Relaxed structures: Ti2CSi

In Ti2CSi, one Si atom in 8 was replaced by Ga, Sn or Bi. All runs used one cell of 32 atoms, in which the atoms and the lattice relaxed.

Ti2CSi (P63/mmc), relaxed in LDA (VASP):
{"group": "P6_3/mmc", "cell": {"a": 3.004, "c": 12.66}, "sites": [["C", "2a", 0, 0, 0], ["Si", "2d", "1/3", "2/3", 0.75], ["Ti", "4f", "1/3", "2/3", 0.0918]]}

Ti2CSi (P63/mmc), relaxed in r2SCAN+rVV10 (our DFT code):
{"group": "P6_3/mmc", "cell": {"a": 3.042, "c": 12.77}, "sites": [["C", "2a", 0, 0, 0], ["Si", "2d", "1/3", "2/3", 0.75], ["Ti", "4f", "1/3", "2/3", 0.0918]]}

Ga substituting for Si in Ti2CSi (P63/mmc), 1 in 8, relaxed in r2SCAN (our DFT code):
{"group": "P-6m2", "cell": {"a": 6.101, "c": 12.855}, "sites": [["C", "2h", "1/3", "2/3", 0.2525], ["C", "6n", 0.3347, 0.1674, 0.2505], ["Ga", "1a", 0, 0, 0], ["Si", "1f", "2/3", "1/3", 0.5], ["Si", "3j", 0.0144, 0.5072, 0], ["Si", "3k", 0.1639, 0.3279, 0.5], ["Ti", "2g", 0, 0, 0.3416], ["Ti", "2i", "2/3", "1/3", 0.1575], ["Ti", "6n", 0.1675, 0.335, 0.1617], ["Ti", "6n", 0.5005, 0.0011, 0.3429]]}

Ga substituting for Si in Ti2CSi (P63/mmc), 1 in 8, relaxed in PBEsol (our DFT code):
{"group": "P-6m2", "cell": {"a": 6.046, "c": 12.811}, "sites": [["C", "2h", "1/3", "2/3", 0.2523], ["C", "6n", 0.3345, 0.1673, 0.2507], ["Ga", "1a", 0, 0, 0], ["Si", "1f", "2/3", "1/3", 0.5], ["Si", "3j", 0.0108, 0.5054, 0], ["Si", "3k", 0.1648, 0.3295, 0.5], ["Ti", "2g", 0, 0, 0.3418], ["Ti", "2i", "2/3", "1/3", 0.158], ["Ti", "6n", 0.1675, 0.3349, 0.1616], ["Ti", "6n", 0.5005, 0.0009, 0.3428]]}

Ga substituting for Si in Ti2CSi (P63/mmc), 1 in 8, relaxed in r2SCAN+rVV10 (our DFT code):
{"group": "P-6m2", "cell": {"a": 6.088, "c": 12.835}, "sites": [["C", "2h", "1/3", "2/3", 0.2524], ["C", "6n", 0.3347, 0.1673, 0.2505], ["Ga", "1a", 0, 0, 0], ["Si", "1f", "2/3", "1/3", 0.5], ["Si", "3j", 0.0136, 0.5068, 0], ["Si", "3k", 0.1642, 0.3284, 0.5], ["Ti", "2g", 0, 0, 0.3418], ["Ti", "2i", "2/3", "1/3", 0.1574], ["Ti", "6n", 0.1675, 0.3349, 0.1614], ["Ti", "6n", 0.5005, 0.001, 0.343]]}

Sn substituting for Si in Ti2CSi (P63/mmc), 1 in 8, relaxed in r2SCAN (our DFT code):
{"group": "P-6m2", "cell": {"a": 6.125, "c": 12.915}, "sites": [["C", "2h", "1/3", "2/3", 0.2558], ["C", "6n", 0.3352, 0.1676, 0.2521], ["Si", "1f", "2/3", "1/3", 0.5], ["Si", "3j", 0.0175, 0.5087, 0], ["Si", "3k", 0.1633, 0.3266, 0.5], ["Sn", "1a", 0, 0, 0], ["Ti", "2g", 0, 0, 0.3423], ["Ti", "2i", "2/3", "1/3", 0.1585], ["Ti", "6n", 0.1695, 0.339, 0.165], ["Ti", "6n", 0.501, 0.002, 0.3443]]}

Sn substituting for Si in Ti2CSi (P63/mmc), 1 in 8, relaxed in PBEsol (our DFT code):
{"group": "P-6m2", "cell": {"a": 6.07, "c": 12.867}, "sites": [["C", "2h", "1/3", "2/3", 0.2556], ["C", "6n", 0.335, 0.1675, 0.2522], ["Si", "1f", "2/3", "1/3", 0.5], ["Si", "3j", 0.0144, 0.5072, 0], ["Si", "3k", 0.1641, 0.3282, 0.5], ["Sn", "1a", 0, 0, 0], ["Ti", "2g", 0, 0, 0.3424], ["Ti", "2i", "2/3", "1/3", 0.1589], ["Ti", "6n", 0.1694, 0.3388, 0.1648], ["Ti", "6n", 0.5009, 0.0019, 0.3442]]}

Sn substituting for Si in Ti2CSi (P63/mmc), 1 in 8, relaxed in r2SCAN+rVV10 (our DFT code):
{"group": "P-6m2", "cell": {"a": 6.112, "c": 12.897}, "sites": [["C", "2h", "1/3", "2/3", 0.2557], ["C", "6n", 0.3351, 0.1676, 0.2521], ["Si", "1f", "2/3", "1/3", 0.5], ["Si", "3j", 0.0165, 0.5083, 0], ["Si", "3k", 0.1635, 0.3269, 0.5], ["Sn", "1a", 0, 0, 0], ["Ti", "2g", 0, 0, 0.3424], ["Ti", "2i", "2/3", "1/3", 0.1584], ["Ti", "6n", 0.1695, 0.3389, 0.1647], ["Ti", "6n", 0.501, 0.002, 0.3444]]}

Bi substituting for Si in Ti2CSi (P63/mmc), 1 in 8, relaxed in r2SCAN (our DFT code):
{"group": "P-6m2", "cell": {"a": 6.146, "c": 12.911}, "sites": [["Bi", "1a", 0, 0, 0], ["C", "2h", "1/3", "2/3", 0.2564], ["C", "6n", 0.3349, 0.1674, 0.2524], ["Si", "1f", "2/3", "1/3", 0.5], ["Si", "3j", 0.0177, 0.5089, 0], ["Si", "3k", 0.1641, 0.3281, 0.5], ["Ti", "2g", 0, 0, 0.3426], ["Ti", "2i", "2/3", "1/3", 0.1584], ["Ti", "6n", 0.1706, 0.3411, 0.1659], ["Ti", "6n", 0.5012, 0.0023, 0.3445]]}

Bi substituting for Si in Ti2CSi (P63/mmc), 1 in 8, relaxed in PBEsol (our DFT code):
{"group": "P-6m2", "cell": {"a": 6.089, "c": 12.864}, "sites": [["Bi", "1a", 0, 0, 0], ["C", "2h", "1/3", "2/3", 0.2563], ["C", "6n", 0.3348, 0.1674, 0.2525], ["Si", "1f", "2/3", "1/3", 0.5], ["Si", "3j", 0.013, 0.5065, 0], ["Si", "3k", 0.1646, 0.3293, 0.5], ["Ti", "2g", 0, 0, 0.3427], ["Ti", "2i", "2/3", "1/3", 0.1589], ["Ti", "6n", 0.1704, 0.3409, 0.1656], ["Ti", "6n", 0.5011, 0.0021, 0.3445]]}

Bi substituting for Si in Ti2CSi (P63/mmc), 1 in 8, relaxed in LDA (VASP):
{"group": "P-6m2", "cell": {"a": 6.056, "c": 12.775}, "sites": [["Bi", "1a", 0, 0, 0], ["C", "2h", "1/3", "2/3", 0.2564], ["C", "6n", 0.3348, 0.1674, 0.2526], ["Si", "1f", "2/3", "1/3", 0.5], ["Si", "3j", 0.0134, 0.5067, 0], ["Si", "3k", 0.1648, 0.3295, 0.5], ["Ti", "2g", 0, 0, 0.343], ["Ti", "2i", "2/3", "1/3", 0.1588], ["Ti", "6n", 0.1704, 0.3408, 0.1655], ["Ti", "6n", 0.5011, 0.0021, 0.3446]]}

Bi substituting for Si in Ti2CSi (P63/mmc), 1 in 8, relaxed in r2SCAN+rVV10 (our DFT code):
{"group": "P-6m2", "cell": {"a": 6.132, "c": 12.891}, "sites": [["Bi", "1a", 0, 0, 0], ["C", "2h", "1/3", "2/3", 0.2564], ["C", "6n", 0.3349, 0.1674, 0.2523], ["Si", "1f", "2/3", "1/3", 0.5], ["Si", "3j", 0.017, 0.5085, 0], ["Si", "3k", 0.1641, 0.3282, 0.5], ["Ti", "2g", 0, 0, 0.3427], ["Ti", "2i", "2/3", "1/3", 0.1582], ["Ti", "6n", 0.1705, 0.3411, 0.1656], ["Ti", "6n", 0.5011, 0.0023, 0.3446]]}
